Monoclinic GaAl4InP3Sb3 from first principles

This crystal was modelled from GaAl5P3Sb3 (Pmm2; itself made from AlSb by substitution) by replacing 20% of the Al by In in an ordered pattern.

r2SCAN: meta-GGA DFT (VASP), gave the structure
HSE06: hybrid DFT (VASP), at the r2SCAN geometry
PBEsol: plane-wave DFT (VASP), relaxed for itself

Computing times, on virtual CPUs of a shared Intel Xeon server
Method | k-points | One run
r2SCAN (VASP) | 7×3×5 | 3.5 min on 2 CPUs
PBEsol (VASP) | 7×3×5 | 4.6 min on 1 CPU
TM (VASP) | 7×3×5 | 18 min on 4 CPUs
HSE06 (VASP) | 4×2×3 | 5.3 min on 16 CPUs
One run is the wall time to compute the 12-atom cell from scratch, at fixed geometry with those k-points, plus any analysis of its bands, orbitals and charges, which differs between methods.

Spin-orbit coupling is left out of the properties listed below, though the crystal holds Sb. The formation energy's elemental references include orthorhombic P.

The crystal is monoclinic, Pm (No. 6), with a = 5.847 Å, b = 4.160 Å, c = 12.532 Å, β = 90.2°. Its sites are In 1a (0.975, 0, 0.1481); Al 1b (0.479, 1/2, 0.9935), 1a (0.978, 0, 0.8500), 1b (0.529, 1/2, 0.6886), 1b (0.525, 1/2, 0.3158); P 1a (0.255, 0, 0.9897), 1b (0.753, 1/2, 0.8492), 1b (0.717, 1/2, 0.1490); Ga 1a (0.022, 0, 0.5042); Sb 1a (0.254, 0, 0.6824), 1b (0.755, 1/2, 0.5019), 1a (0.257, 0, 0.3276).

At 0 K, PBEsol finds no imaginary vibration at the zone centre. Its r2SCAN energy of mixing from GaAl5P3Sb3 and GaIn5P3Sb3 in the Pmm2 structure is +6 meV/atom.

Property | Method and value
Band gap (eV) | r2SCAN gives 0.69, HSE06 gives 1.00, PBEsol gives 0.31
Formation energy (eV/atom) | r2SCAN gives −0.396, PBEsol gives −0.251
Volume per atom (Å³) | r2SCAN gives 25.40, PBEsol gives 25.21
Bulk modulus (GPa) | r2SCAN gives 67, PBEsol gives 64

In r2SCAN the gap is nearly direct; the valence edge is mainly Sb p.